Relaxed structures: Sc2Pt4Zn3

In Sc2Pt4Zn3, a fraction x of the Pt atoms was replaced by Pd. Every composition used one cell of 9 atoms with 4 of these sites, and the atoms and the lattice relaxed.

Sc2Pt4Zn3 (C2/m), relaxed in PBEsol (VASP):
{"group": "C2/m", "cell": {"a": 8.571, "b": 4.06, "c": 8.219, "beta": 106.43}, "sites": [["Pt", "4i", 0.0249, 0, 0.337], ["Pt", "4i", 0.1596, 0.5, 0.8866], ["Sc", "4i", 0.1795, 0.5, 0.2235], ["Zn", "2a", 0, 0, 0], ["Zn", "4i", 0.1513, 0.5, 0.5554]]}

Sc2PdPt3Zn3 (Cm), relaxed in PBEsol (VASP):
{"group": "Cm", "cell": {"a": 8.494, "b": 4.062, "c": 8.245, "beta": 105.41}, "sites": [["Pd", "2a", 0.4769, 0.5, 0.6631], ["Pt", "2a", 0.0225, 0, 0.338], ["Pt", "2a", 0.1608, 0.5, 0.8859], ["Pt", "2a", 0.3407, 0, 0.1124], ["Sc", "2a", 0.1789, 0.5, 0.2233], ["Sc", "2a", 0.321, 0, 0.7777], ["Zn", "2a", 0.0013, 0, 0.0005], ["Zn", "2a", 0.1508, 0.5, 0.5564], ["Zn", "2a", 0.3471, 0, 0.4426]]}

Sc2Pd2Pt2Zn3 (Cm), relaxed in PBEsol (VASP):
{"group": "Cm", "cell": {"a": 8.449, "b": 4.06, "c": 8.251, "beta": 104.56}, "sites": [["Pd", "2a", 0.3411, 0, 0.1115], ["Pd", "2a", 0.477, 0.5, 0.6631], ["Pt", "2a", 0.0231, 0, 0.3375], ["Pt", "2a", 0.1591, 0.5, 0.8875], ["Sc", "2a", 0.1797, 0.5, 0.2234], ["Sc", "2a", 0.3205, 0, 0.7775], ["Zn", "2a", 0.0001, 0, 0.0008], ["Zn", "2a", 0.1515, 0.5, 0.5574], ["Zn", "2a", 0.3478, 0, 0.4413]]}

Sc2Pd3PtZn3 (Cm), relaxed in PBEsol (VASP):
{"group": "Cm", "cell": {"a": 8.383, "b": 4.071, "c": 8.261, "beta": 103.77}, "sites": [["Pd", "2a", 0.0206, 0, 0.338], ["Pd", "2a", 0.1604, 0.5, 0.8878], ["Pd", "2a", 0.4789, 0.5, 0.6626], ["Pt", "2a", 0.3404, 0, 0.1115], ["Sc", "2a", 0.1788, 0.5, 0.2224], ["Sc", "2a", 0.3209, 0, 0.7776], ["Zn", "2a", 0.0007, 0, 0.0001], ["Zn", "2a", 0.1523, 0.5, 0.5592], ["Zn", "2a", 0.347, 0, 0.4409]]}

Sc2Pd4Zn3 (C2/m), relaxed in PBEsol (VASP):
{"group": "C2/m", "cell": {"a": 8.385, "b": 4.057, "c": 8.268, "beta": 103.61}, "sites": [["Pd", "4i", 0.0209, 0, 0.3374], ["Pd", "4i", 0.1591, 0.5, 0.8892], ["Sc", "4i", 0.1791, 0.5, 0.2229], ["Zn", "2a", 0, 0, 0], ["Zn", "4i", 0.1526, 0.5, 0.5593]]}
